Relaxed structures: Au2Ag

In Au2Ag, one Ag atom in 8 was replaced by Mg, Cd or In. All runs used one cell of 24 atoms, in which the atoms and the lattice relaxed.

Au2Ag (Fddd), relaxed in r2SCAN:
{"group": "Fddd", "origin": 2, "cell": {"a": 5.915, "b": 5.916, "c": 23.935}, "sites": [["Ag", "16g", 0.125, 0.125, 0.5415], ["Au", "16g", 0.125, 0.125, 0.0415], ["Au", "16g", 0.125, 0.125, 0.3747]]}

Au2Ag (Fddd), relaxed in PBEsol:
{"group": "Fddd", "origin": 2, "cell": {"a": 5.841, "b": 5.846, "c": 23.723}, "sites": [["Ag", "16g", 0.125, 0.125, 0.5414], ["Au", "16g", 0.125, 0.125, 0.0415], ["Au", "16g", 0.125, 0.125, 0.3747]]}

Au2Ag (started in Fddd), relaxed in HISS:
{"group": "I4_1/amd", "origin": 2, "cell": {"a": 4.191, "c": 23.987}, "sites": [["Ag", "8e", 0, 0.25, 0.7916], ["Au", "8e", 0, 0.25, 0.1253], ["Au", "8e", 0, 0.25, 0.2917]]}

Au2Ag (started in Fddd), relaxed in HSE06:
{"group": "I4_1/amd", "origin": 2, "cell": {"a": 4.194, "c": 23.998}, "sites": [["Ag", "8e", 0, 0.25, 0.7916], ["Au", "8e", 0, 0.25, 0.1253], ["Au", "8e", 0, 0.25, 0.2917]]}

Mg substituting for Ag in Au2Ag (Fddd), 1 in 8, relaxed in r2SCAN:
24
Lattice="-4.1452 4.1293 0 -4.1476 -4.1317 0 -2.0738 -2.0659 12.211" pbc="T T T"
Au -6.22 -2.067 2.036
Au -2.074 -2.066 2.029
Ag -4.146 -0.001 2.044
Ag -4.148 -4.132 2.054
Ag -4.149 -2.066 4.063
Au -6.22 0.001 4.061
Au -2.073 -0.004 4.061
Ag -4.144 2.063 4.063
Au -4.148 -4.132 6.124
Au -6.22 -2.067 6.091
Au -2.074 -2.066 6.082
Au -4.146 -0.001 6.12
Ag -8.269 -2.069 8.14
Ag -4.172 -2.065 8.14
Au -6.221 -4.191 8.173
Au -6.219 0.057 8.173
Au -4.148 -4.132 10.166
Ag -6.22 -2.067 10.165
Mg -2.074 -2.066 10.213
Au -4.146 -0.001 10.166
Au -6.222 -4.143 12.191
Au -8.312 -2.068 12.203
Au -4.128 -2.066 12.203
Au -6.218 0.009 12.191

Mg substituting for Ag in Au2Ag (Fddd), 1 in 8, relaxed in PBEsol:
24
Lattice="-4.0991 4.0932 0 -4.1017 -4.0958 0 -2.0508 -2.0479 12.06" pbc="T T T"
Au -6.163 -0.002 0.002
Au -2.037 -0.001 0.002
Ag -4.102 -4.096 2.028
Au -6.151 -2.049 2.011
Au -2.051 -2.048 2.008
Ag -4.1 -0.001 2.027
Ag -4.101 -2.048 4.012
Au -6.151 0 4.014
Au -2.049 -0.003 4.014
Ag -4.1 2.046 4.012
Au -4.102 -4.096 6.045
Au -6.151 -2.049 6.008
Au -2.051 -2.048 6.01
Au -4.1 -0.001 6.044
Ag -8.186 -2.05 8.041
Ag -4.117 -2.048 8.041
Au -6.152 -4.133 8.058
Au -6.15 0.034 8.058
Au -4.102 -4.096 10.042
Ag -6.151 -2.049 10.039
Au -4.1 -0.001 10.043
Mg -2.051 -2.048 10.073
Au -6.152 -4.104 12.045
Au -6.15 0.005 12.045

Mg substituting for Ag in Au2Ag (Fddd), 1 in 8, relaxed in HISS:
24
Lattice="-4.1683 4.1576 0 -4.1733 -4.1626 0 -2.0866 -2.0813 12.1167" pbc="T T T"
Ag -4.173 -4.163 2.035
Au -6.257 -2.084 2.011
Au -2.087 -2.081 2.007
Ag -4.171 -0.003 2.025
Ag -4.173 -2.081 4.034
Au -6.256 -0.002 4.038
Au -2.086 -0.003 4.038
Ag -4.168 2.076 4.034
Au -6.257 -2.084 6.043
Au -2.087 -2.081 6.037
Au -4.173 -4.163 6.078
Au -4.171 -0.003 6.078
Au -6.259 -4.211 8.099
Ag -8.326 -2.086 8.079
Ag -4.189 -2.082 8.079
Au -6.256 0.043 8.099
Au -4.173 -4.163 10.095
Ag -6.257 -2.084 10.09
Mg -2.087 -2.081 10.13
Au -4.171 -0.003 10.095
Au -6.259 -4.176 12.094
Au -8.361 -2.085 12.112
Au -4.154 -2.082 12.112
Au -6.255 0.008 12.094

Mg substituting for Ag in Au2Ag (Fddd), 1 in 8, relaxed in HSE06:
24
Lattice="-4.1687 4.1583 0 -4.1728 -4.1624 0 -2.0864 -2.0812 12.1401" pbc="T T T"
Ag -4.173 -4.162 2.04
Au -6.257 -2.083 2.016
Au -2.086 -2.081 2.012
Ag -4.171 -0.002 2.029
Ag -4.173 -2.081 4.042
Au -6.256 -0.001 4.044
Au -2.086 -0.003 4.044
Ag -4.168 2.077 4.042
Au -2.086 -2.081 6.048
Au -4.173 -4.162 6.089
Au -6.257 -2.083 6.056
Au -4.171 -0.002 6.088
Au -6.259 -4.212 8.117
Ag -8.326 -2.085 8.095
Ag -4.188 -2.082 8.095
Au -6.256 0.046 8.117
Au -4.173 -4.162 10.113
Ag -6.257 -2.083 10.109
Mg -2.086 -2.081 10.149
Au -4.171 -0.002 10.113
Au -6.259 -4.176 12.118
Au -8.362 -2.085 12.134
Au -4.152 -2.082 12.134
Au -6.255 0.009 12.118

Cd substituting for Ag in Au2Ag (Fddd), 1 in 8, relaxed in r2SCAN:
24
Lattice="-4.1589 4.145 0 -4.16 -4.1461 0 -2.08 -2.0731 12.2061" pbc="T T T"
Au -4.16 -2.068 0.006
Au -6.238 -0.001 0.021
Au -2.081 0 0.021
Au -4.159 2.066 0.006
Au -6.239 -2.074 2.047
Au -2.08 -2.073 2.044
Ag -4.16 -4.146 2.054
Ag -4.159 -0.001 2.057
Ag -4.159 -2.074 4.063
Au -6.24 0 4.063
Au -2.079 -0.001 4.063
Ag -4.159 2.073 4.063
Au -4.16 -4.146 6.108
Au -6.239 -2.074 6.081
Au -2.08 -2.073 6.079
Au -4.159 -0.001 6.105
Au -6.24 -4.16 8.133
Ag -8.3 -2.075 8.124
Ag -4.179 -2.073 8.124
Au -6.238 0.013 8.133
Au -4.16 -4.146 10.164
Ag -6.239 -2.074 10.164
Cd -2.08 -2.073 10.174
Au -4.159 -0.001 10.165

Cd substituting for Ag in Au2Ag (Fddd), 1 in 8, relaxed in PBEsol:
24
Lattice="-4.1168 4.1087 0 -4.119 -4.1109 0 -2.0595 -2.0555 12.0266" pbc="T T T"
Au -4.119 -2.05 0.007
Au -6.174 -0.002 0.024
Au -2.062 0 0.024
Au -4.117 2.048 0.007
Ag -4.119 -4.111 2.023
Au -6.177 -2.057 2.016
Au -2.06 -2.055 2.015
Ag -4.118 -0.001 2.029
Ag -4.118 -2.057 4.002
Au -6.178 -0.001 4.005
Au -2.058 -0.002 4.005
Ag -4.118 2.055 4.002
Au -4.119 -4.111 6.017
Au -6.177 -2.057 5.988
Au -2.06 -2.055 5.992
Au -4.118 -0.001 6.015
Au -6.178 -4.117 8.008
Ag -8.221 -2.057 8.006
Ag -4.134 -2.056 8.006
Au -6.177 0.004 8.008
Au -4.119 -4.111 10.017
Ag -6.177 -2.057 10.015
Cd -2.06 -2.055 10.018
Au -4.118 -0.001 10.018

Cd substituting for Ag in Au2Ag (Fddd), 1 in 8, relaxed in HISS:
24
Lattice="-4.1854 4.1673 0 -4.189 -4.171 0 -2.0945 -2.0855 12.1147" pbc="T T T"
Au -4.188 -2.083 0.002
Au -6.281 -0.003 0.021
Au -2.094 0 0.021
Au -4.186 2.079 0.002
Ag -4.189 -4.171 2.036
Au -6.282 -2.087 2.023
Au -2.095 -2.085 2.021
Ag -4.187 -0.002 2.035
Ag -4.188 -2.087 4.034
Au -6.281 -0.003 4.04
Au -2.094 0 4.04
Ag -4.186 2.083 4.034
Au -6.282 -2.087 6.038
Au -2.095 -2.085 6.032
Au -4.189 -4.171 6.064
Au -4.187 -0.002 6.063
Au -6.283 -4.186 8.066
Ag -8.359 -2.088 8.064
Ag -4.204 -2.086 8.064
Au -6.28 0.011 8.066
Au -4.189 -4.171 10.096
Ag -6.282 -2.087 10.09
Cd -2.095 -2.085 10.098
Au -4.187 -0.002 10.097

Cd substituting for Ag in Au2Ag (Fddd), 1 in 8, relaxed in HSE06:
24
Lattice="-4.1856 4.1698 0 -4.189 -4.1732 0 -2.0945 -2.0866 12.1381" pbc="T T T"
Au -4.189 -2.083 0.005
Au -6.28 -0.003 0.022
Au -2.095 0 0.022
Au -4.186 2.079 0.005
Ag -4.189 -4.173 2.04
Au -6.282 -2.088 2.03
Au -2.094 -2.087 2.027
Ag -4.187 -0.002 2.042
Ag -4.188 -2.088 4.042
Au -6.281 -0.003 4.046
Au -2.093 -0.001 4.046
Ag -4.187 2.085 4.042
Au -6.282 -2.088 6.048
Au -2.094 -2.087 6.044
Au -4.189 -4.173 6.074
Au -4.187 -0.002 6.073
Au -6.283 -4.186 8.081
Ag -8.359 -2.09 8.078
Ag -4.205 -2.087 8.078
Au -6.28 0.01 8.081
Au -4.189 -4.173 10.114
Ag -6.282 -2.088 10.11
Cd -2.094 -2.087 10.117
Au -4.187 -0.002 10.115

In substituting for Ag in Au2Ag (Fddd), 1 in 8, relaxed in r2SCAN:
24
Lattice="-4.1388 4.1135 0 -4.1367 -4.1114 0 -2.0683 -2.0557 12.3871" pbc="T T T"
Au -4.137 -2.046 0.02
Au -6.205 0.002 0.032
Au -2.07 0 0.032
Au -4.139 2.048 0.02
Ag -4.137 -4.111 2.1
Au -6.206 -2.055 2.082
Au -2.068 -2.056 2.085
Ag -4.138 0.001 2.097
Ag -4.139 -2.054 4.124
Au -6.206 0.001 4.123
Au -2.069 0.001 4.123
Ag -4.137 2.056 4.124
Au -4.137 -4.111 6.193
Au -6.206 -2.055 6.162
Au -2.068 -2.056 6.152
Au -4.138 0.001 6.194
Au -6.205 -4.146 8.243
Ag -8.232 -2.054 8.228
Ag -4.18 -2.055 8.228
Au -6.208 0.037 8.243
Au -4.137 -4.111 10.31
Ag -6.206 -2.055 10.315
In -2.068 -2.056 10.329
Au -4.138 0.001 10.311

In substituting for Ag in Au2Ag (Fddd), 1 in 8, relaxed in PBEsol:
24
Lattice="-4.0892 4.0745 0 -4.0874 -4.0727 0 -2.0437 -2.0363 12.2614" pbc="T T T"
Au -4.088 -2.027 0.019
Au -6.129 0.002 0.036
Au -2.048 0 0.036
Au -4.089 2.029 0.019
Ag -4.087 -4.073 2.077
Au -6.132 -2.035 2.06
Au -2.044 -2.036 2.061
Ag -4.088 0.001 2.081
Ag -4.088 -2.036 4.08
Au -6.133 0.001 4.083
Au -2.044 0 4.083
Ag -4.089 2.038 4.08
Au -4.087 -4.073 6.13
Au -6.132 -2.035 6.093
Au -2.044 -2.036 6.093
Au -4.088 0.001 6.131
Ag -8.141 -2.035 8.149
Ag -4.123 -2.036 8.149
Au -6.131 -4.094 8.155
Au -6.133 0.023 8.155
Au -4.087 -4.073 10.21
Ag -6.132 -2.035 10.21
In -2.044 -2.036 10.216
Au -4.088 0.001 10.21

In substituting for Ag in Au2Ag (Fddd), 1 in 8, relaxed in HISS:
24
Lattice="-4.1456 4.1226 0 -4.1419 -4.1189 0 -2.0709 -2.0594 12.3911" pbc="T T T"
Au -4.142 -2.055 0.011
Au -6.218 0.004 0.028
Au -2.07 0 0.028
Au -4.145 2.059 0.011
Ag -4.142 -4.119 2.099
Au -6.215 -2.058 2.073
Au -2.071 -2.059 2.076
Ag -4.144 0.002 2.086
Ag -4.145 -2.056 4.127
Au -6.214 0.001 4.132
Au -2.073 0.003 4.132
Ag -4.142 2.06 4.127
Au -4.142 -4.119 6.199
Au -6.215 -2.058 6.173
Au -2.071 -2.059 6.152
Au -4.144 0.002 6.201
Au -6.213 -4.156 8.245
Ag -8.25 -2.057 8.236
Ag -4.179 -2.058 8.236
Au -6.216 0.041 8.245
Au -4.142 -4.119 10.323
Ag -6.215 -2.058 10.32
In -2.071 -2.059 10.331
Au -4.144 0.002 10.324

In substituting for Ag in Au2Ag (Fddd), 1 in 8, relaxed in HSE06:
24
Lattice="-4.1467 4.1284 0 -4.1436 -4.1253 0 -2.0718 -2.0627 12.4062" pbc="T T T"
Au -4.144 -2.056 0.015
Au -6.218 0.003 0.031
Au -2.072 0 0.031
Au -4.146 2.059 0.015
Ag -4.144 -4.125 2.102
Au -6.217 -2.061 2.078
Au -2.072 -2.063 2.081
Ag -4.145 0.002 2.094
Ag -4.146 -2.06 4.132
Au -6.217 0.001 4.135
Au -2.073 0.002 4.135
Ag -4.144 2.063 4.132
Au -4.144 -4.125 6.205
Au -6.217 -2.061 6.174
Au -2.072 -2.063 6.16
Au -4.145 0.002 6.207
Ag -8.252 -2.061 8.243
Ag -4.182 -2.062 8.243
Au -6.215 -4.159 8.253
Au -6.219 0.037 8.253
Au -4.144 -4.125 10.334
Ag -6.217 -2.061 10.333
In -2.072 -2.063 10.343
Au -4.145 0.002 10.334
